Computed properties of TiMoRuCo3 (R3m)

TiMoRuCo3 was modelled from NbMoRuCo3 (R3m; itself made from NbCo2 by substitution) by replacing Nb by Ti.

Structure relaxed by r2SCAN in the program VASP. Relaxed separately: PBEsol (VASP) and the machine-learned potential PET-OMat-S.

Computing times, on virtual CPUs of a shared Intel Xeon server
Method | k-points | One run
r2SCAN (VASP) | 10×10×10 | not given
r2SCAN (GPAW) | 10×10×10 | 3.8 min on 8 CPUs
PBEsol (VASP) | 10×10×10 | not given
MGGAC (VASP) | 10×10×10 | not given
PET-OMat-S | n/a | under 1 s on 1 CPU
PBEsol+DMFT (w2dynamics) | 12×12×12 | not given
One run is the wall time to compute the 6-atom cell from scratch, at fixed geometry with those k-points, plus any analysis of its bands, orbitals and charges, which differs between methods. DMFT's k-points and times are for primitive cells, which can have fewer atoms, and one run covers its bands and all the iterations of its loop.

A machine-learned potential finds that this structure, once disturbed, distorts and gains at least 22 meV per atom. The properties listed below are for a state with no moment on Co. The density of states is a broadened average over interpolated bands, and can be 20% or more from the value at the Fermi level itself.

Property | r2SCAN | PBEsol | PET-OMat-S
Formation energy (eV/atom) | 0.059 | −0.095 | −0.072
Volume per atom (Å³) | 12.61 | 12.40 | 12.88
Density of states at E_F (states/eV per atom) | 1.53 | 1.57 | n/a

It has no band gap in r2SCAN. Dynamical mean-field theory (PBEsol+DMFT in w2dynamics; U = 7.3 eV and J = 0.88 eV on Co d; U = 3.2 eV and J = 0.53 eV on Mo d; U = 4.7 eV and J = 0.62 eV on Ru d; U = 3.7 eV and J = 0.57 eV on Ti d) describes the paramagnet at 600 K. Such results depend on U and J. The paramagnet is a Fermi liquid. It has a mass enhancement of 1.4 and no large unscreened d moment.

At 0 K, PET-OMat-S finds it unstable, with imaginary vibration at the zone centre (down to 81i cm⁻¹). In r2SCAN it is unstable against its elements.

The crystal is trigonal (R3m). Its primitive cell in extended XYZ format, in Å:
6
Lattice="2.3448 1.3538 3.9713 -2.3448 1.3538 3.9713 0 -2.7076 3.9713" pbc="T T T"
Co 1.167 0.674 6.422
Co 0 -1.348 6.422
Co -1.167 0.674 6.422
Ti 0 0 9.038
Mo 0 0 0.019
Ru 0 0 4.441